Relaxed structures: Ba2LaRuO6

In Ba2LaRuO6, one O atom in 18 was replaced by S or Se. All runs used one cell of 30 atoms, in which the atoms and the lattice relaxed.

S substituting for O in Ba2LaRuO6 (R-3), 1 in 18, spin-polarized, not the ground state, relaxed in HSE06:
30
Lattice="-6.0694 -0.0742 0.0822 -2.9714 5.2843 -0.0308 0.1952 0.1998 -14.9318" pbc="T T T"
La -2.843 5.481 -14.901
Ba -2.885 1.978 -13.697
O -5.734 2.159 -13.645
O -4.662 4.708 -13.614
O -7.406 4.332 -13.394
Ru -5.844 3.68 -12.417
O -4.287 3.009 -11.473
O -7.024 2.637 -11.267
Ba -5.839 0.119 -11.155
O -5.952 5.213 -11.219
La -2.768 1.979 -9.975
O -2.575 4.127 -8.998
Ba -5.853 3.677 -8.808
O -4.519 1.264 -8.593
O -1.214 1.006 -8.521
Ru -5.741 0.166 -7.538
O -7.22 4.598 -6.665
S -4.038 4.232 -6.278
O -5.876 1.489 -6.141
Ba -2.933 1.469 -6.147
La -6.237 3.359 -4.834
O -1.947 2.603 -3.67
O -3.164 0.11 -3.565
Ba -3.038 5.303 -3.517
O -4.734 2.389 -3.28
Ru -3.149 1.691 -2.41
O -1.581 1.012 -1.448
O -3.139 3.279 -1.252
O -4.309 0.732 -1.158
Ba -6.074 3.451 -1.089

S substituting for O in Ba2LaRuO6 (R-3), 1 in 18, spin-polarized, not the ground state, relaxed in PBEsol:
30
Lattice="-6.0179 -0.0658 0.0802 -2.9536 5.2842 -0.039 0.1893 0.2207 -14.8345" pbc="T T T"
La 0.12 0.22 -14.783
Ba -2.861 2.014 -13.616
O -5.66 2.189 -13.58
O -4.654 4.773 -13.537
O -7.39 4.325 -13.312
Ru -5.807 3.706 -12.345
O -4.227 3.066 -11.402
O -6.96 2.624 -11.191
Ba -5.808 0.136 -11.095
O -5.945 5.241 -11.137
La -2.756 1.997 -9.907
O -2.544 4.149 -8.978
Ba -5.799 3.715 -8.789
O -4.504 1.322 -8.522
O -1.249 0.998 -8.439
Ru -5.699 0.17 -7.476
O -7.13 4.599 -6.645
S -3.995 4.185 -6.261
Ba -2.874 1.454 -6.115
O -5.849 1.459 -6.032
La -6.189 3.378 -4.81
O -3.09 0.137 -3.585
O -1.956 2.677 -3.642
Ba -3.014 5.328 -3.527
O -4.733 2.384 -3.252
Ru -3.124 1.705 -2.398
O -1.53 1.06 -1.446
O -4.256 0.685 -1.158
O -3.158 3.275 -1.212
Ba -6.042 3.444 -1.088

S substituting for O in Ba2LaRuO6 (R-3), 1 in 18, spin-polarized, not the ground state, relaxed in r2SCAN:
30
Lattice="-6.0841 -0.0678 0.0834 -2.9844 5.309 -0.0305 0.1977 0.2005 -14.9806" pbc="T T T"
La 0.13 0.199 -14.923
Ba -2.886 1.989 -13.735
O -5.749 2.172 -13.692
O -4.672 4.738 -13.656
O -7.431 4.359 -13.443
Ru -5.863 3.702 -12.458
O -4.3 3.025 -11.501
O -7.055 2.651 -11.304
O -5.972 5.248 -11.252
Ba -5.861 0.132 -11.199
La -2.78 1.991 -10.002
O -2.592 4.149 -9.04
Ba -5.865 3.701 -8.854
O -4.534 1.281 -8.616
O -1.228 1.017 -8.535
Ru -5.757 0.164 -7.554
O -7.228 4.609 -6.695
S -4.047 4.234 -6.304
Ba -2.926 1.472 -6.169
O -5.885 1.484 -6.13
La -6.256 3.381 -4.852
O -1.951 2.633 -3.677
O -3.161 0.115 -3.587
Ba -3.047 5.332 -3.535
O -4.753 2.41 -3.291
Ru -3.156 1.705 -2.416
O -1.577 1.026 -1.449
O -4.321 0.73 -1.161
O -3.151 3.298 -1.246
Ba -6.103 3.47 -1.099

Se substituting for O in Ba2LaRuO6 (R-3), 1 in 18, spin-polarized, not the ground state, relaxed in HSE06:
30
Lattice="-6.2328 -0.126 0.1182 -3.0074 5.197 0.002 0.2835 0.1582 -15.026" pbc="T T T"
La -2.807 5.302 -14.888
Ba -2.954 1.748 -13.727
O -5.747 2 -13.671
O -7.146 4.38 -13.694
O -4.392 4.399 -13.457
Ru -5.881 3.535 -12.447
O -7.372 2.673 -11.547
O -4.594 2.686 -11.285
O -6.001 5.092 -11.311
Ba -5.802 0.12 -11.18
La -2.697 1.907 -10.035
O -0.744 1.1 -9.007
O -2.417 3.987 -8.986
Ba -5.945 3.503 -8.768
O -4.223 1.017 -8.564
Ru -5.718 0.17 -7.66
O -5.858 1.71 -6.502
O -7.483 4.487 -6.468
Se -4.218 4.521 -6.296
Ba -3.318 1.567 -5.878
La -6.467 3.203 -4.819
O -4.683 2.347 -3.482
O -1.883 2.401 -3.532
O -6.256 5.158 -3.464
Ba -3.291 5.038 -3.306
Ru -3.289 1.567 -2.365
O -4.663 0.753 -1.265
O -1.881 0.795 -1.23
O -3.31 3.18 -1.244
Ba -6.176 3.369 -1.018

Se substituting for O in Ba2LaRuO6 (R-3), 1 in 18, spin-polarized, not the ground state, relaxed in PBEsol:
30
Lattice="-6.2078 -0.1187 0.1155 -3.0008 5.1671 0.005 0.2771 0.1452 -14.957" pbc="T T T"
La -2.808 5.255 -14.816
Ba -2.939 1.723 -13.672
O -7.101 4.357 -13.666
O -5.682 1.988 -13.633
O -4.353 4.393 -13.336
Ru -5.865 3.506 -12.392
O -7.389 2.618 -11.546
O -4.609 2.649 -11.191
O -6.032 5.05 -11.232
Ba -5.788 0.117 -11.148
La -2.689 1.89 -10
O -0.721 1.104 -9.003
O -2.385 3.959 -8.962
Ba -5.922 3.486 -8.743
O -4.16 1.022 -8.487
Ru -5.691 0.176 -7.63
O -5.843 1.729 -6.479
O -7.473 4.458 -6.404
Se -4.225 4.509 -6.284
Ba -3.317 1.569 -5.839
La -6.447 3.185 -4.792
O -4.662 2.335 -3.491
O -1.867 2.424 -3.47
O -6.174 5.123 -3.463
Ba -3.317 4.984 -3.281
Ru -3.28 1.553 -2.349
O -4.678 0.699 -1.295
O -1.884 0.79 -1.185
O -3.357 3.152 -1.203
Ba -6.174 3.342 -1.028

Se substituting for O in Ba2LaRuO6 (R-3), 1 in 18, spin-polarized, not the ground state, relaxed in r2SCAN:
30
Lattice="-6.2417 -0.1105 0.1211 -3.025 5.222 0.0029 0.2892 0.1589 -15.0892" pbc="T T T"
La -2.82 5.326 -14.951
Ba -2.94 1.77 -13.786
O -7.17 4.4 -13.754
O -5.753 2.016 -13.725
O -4.402 4.432 -13.503
Ru -5.898 3.558 -12.498
O -7.402 2.686 -11.596
O -6.029 5.125 -11.351
O -4.606 2.71 -11.318
Ba -5.83 0.12 -11.235
La -2.707 1.916 -10.078
O -0.751 1.099 -9.052
O -2.434 3.997 -9.02
Ba -5.95 3.535 -8.818
O -4.221 1.029 -8.591
Ru -5.731 0.182 -7.686
O -5.869 1.746 -6.535
O -7.504 4.522 -6.481
Se -4.238 4.557 -6.313
Ba -3.314 1.597 -5.912
La -6.477 3.234 -4.842
O -4.711 2.342 -3.497
O -1.888 2.43 -3.542
O -6.271 5.182 -3.47
Ba -3.267 5.088 -3.321
Ru -3.291 1.583 -2.372
O -4.666 0.757 -1.255
O -1.865 0.825 -1.23
O -3.324 3.208 -1.249
Ba -6.213 3.383 -1.036
